Relaxed structures: Ti3Co8Al

In Ti3Co8Al, a fraction x of the Ti atoms was replaced by Nb. Every composition used one cell of 24 atoms with 6 of these sites, and the atoms and the lattice relaxed.

Ti3Co8Al (Pmmm), spin-polarized, relaxed in PBEsol:
{"group": "Pmmm", "cell": {"a": 3.395, "b": 3.641, "c": 11.0}, "sites": [["Al", "1g", 0, 0.5, 0.5], ["Co", "1d", 0.5, 0, 0.5], ["Co", "1f", 0.5, 0.5, 0], ["Co", "2r", 0, 0.5, 0.1612], ["Co", "2s", 0.5, 0, 0.1616], ["Co", "2t", 0.5, 0.5, 0.325], ["Ti", "1a", 0, 0, 0], ["Ti", "2q", 0, 0, 0.3165]]}

Ti3Co8Al (Pmmm), spin-polarized, relaxed in r2SCAN (doubtful):
{"group": "Pmmm", "cell": {"a": 3.206, "b": 3.879, "c": 11.426}, "sites": [["Al", "1g", 0, 0.5, 0.5], ["Co", "1d", 0.5, 0, 0.5], ["Co", "1f", 0.5, 0.5, 0], ["Co", "2r", 0, 0.5, 0.1629], ["Co", "2s", 0.5, 0, 0.1625], ["Co", "2t", 0.5, 0.5, 0.3273], ["Ti", "1a", 0, 0, 0], ["Ti", "2q", 0, 0, 0.3223]]}

TiNb2Co8Al (Fmm2), relaxed in r2SCAN:
{"group": "Fmm2", "cell": {"a": 6.977, "b": 7.326, "c": 22.303}, "sites": [["Al", "8c", 0, 0.2468, 0.7487], ["Co", "8b", 0.25, 0.25, 0.0003], ["Co", "8b", 0.25, 0.25, 0.1624], ["Co", "8b", 0.25, 0.25, 0.3375], ["Co", "8c", 0, 0.249, 0.9197], ["Co", "8c", 0, 0.2499, 0.5808], ["Co", "8d", 0.2478, 0, 0.9198], ["Co", "8d", 0.2492, 0, 0.2499], ["Co", "8d", 0.2496, 0, 0.581], ["Nb", "4a", 0, 0, 0.1585], ["Nb", "4a", 0, 0, 0.3414], ["Nb", "4a", 0, 0, 0.5002], ["Nb", "4a", 0, 0, 0.8412], ["Ti", "4a", 0, 0, 0.0014], ["Ti", "4a", 0, 0, 0.657]]}

TiNb5Co16Al2 (Fmmm), relaxed in r2SCAN:
{"group": "Fmmm", "cell": {"a": 7.013, "b": 7.332, "c": 22.354}, "sites": [["Al", "8c", 0, 0.25, 0.25], ["Co", "8d", 0.25, 0, 0.25], ["Co", "8e", 0.25, 0.25, 0], ["Co", "16j", 0.25, 0.25, 0.1625], ["Co", "16m", 0, 0.249, 0.4197], ["Co", "16n", 0.2479, 0, 0.4196], ["Nb", "4a", 0, 0, 0], ["Nb", "8i", 0, 0, 0.1576], ["Nb", "8i", 0, 0, 0.3414], ["Ti", "4b", 0, 0, 0.5]]}

Nb3Co8Al (Pmmm), spin-polarized, relaxed in PBEsol:
{"group": "Pmmm", "cell": {"a": 3.509, "b": 3.653, "c": 11.166}, "sites": [["Al", "1g", 0, 0.5, 0.5], ["Co", "1d", 0.5, 0, 0.5], ["Co", "1f", 0.5, 0.5, 0], ["Co", "2r", 0, 0.5, 0.1626], ["Co", "2s", 0.5, 0, 0.1624], ["Co", "2t", 0.5, 0.5, 0.3256], ["Nb", "1a", 0, 0, 0], ["Nb", "2q", 0, 0, 0.3172]]}

Nb3Co8Al (Pmmm), spin-polarized, relaxed in r2SCAN (doubtful):
{"group": "Pmmm", "cell": {"a": 3.521, "b": 3.704, "c": 11.259}, "sites": [["Al", "1g", 0, 0.5, 0.5], ["Co", "1d", 0.5, 0, 0.5], ["Co", "1f", 0.5, 0.5, 0], ["Co", "2r", 0, 0.5, 0.1623], ["Co", "2s", 0.5, 0, 0.1623], ["Co", "2t", 0.5, 0.5, 0.3236], ["Nb", "1a", 0, 0, 0], ["Nb", "2q", 0, 0, 0.3161]]}
